Relaxed structures: Pt5Au3

In Pt5Au3, one Au atom in 12 (next to 4 Au and 8 Pt) was replaced by Pd or Ag. All runs used one cell of 32 atoms, in which the atoms and the lattice relaxed.

Pd substituting for Au (next to 4 Au and 8 Pt) in Pt5Au3 (I4/mmm), 1 in 12, relaxed in PBE:
{"group": "I4/mmm", "cell": {"a": 8.015, "c": 16.279}, "sites": [["Au", "2b", 0, 0, 0.5], ["Au", "4d", 0, 0.5, 0.25], ["Au", "8f", 0.25, 0.25, 0.25], ["Au", "8h", 0.2488, 0.2488, 0], ["Pd", "2a", 0, 0, 0], ["Pt", "4c", 0, 0.5, 0], ["Pt", "4e", 0, 0, 0.25], ["Pt", "16n", 0, 0.2484, 0.1241], ["Pt", "16n", 0, 0.2503, 0.3751]]}

Ag substituting for Au (next to 4 Au and 8 Pt) in Pt5Au3 (I4/mmm), 1 in 12, relaxed in PBE:
{"group": "I4/mmm", "cell": {"a": 8.008, "c": 16.369}, "sites": [["Ag", "2b", 0, 0, 0.5], ["Au", "2a", 0, 0, 0], ["Au", "4d", 0, 0.5, 0.25], ["Au", "8f", 0.25, 0.25, 0.25], ["Au", "8h", 0.2487, 0.2487, 0.5], ["Pt", "4c", 0, 0.5, 0], ["Pt", "4e", 0, 0, 0.2501], ["Pt", "16n", 0, 0.2497, 0.3749], ["Pt", "16n", 0, 0.25, 0.1247]]}
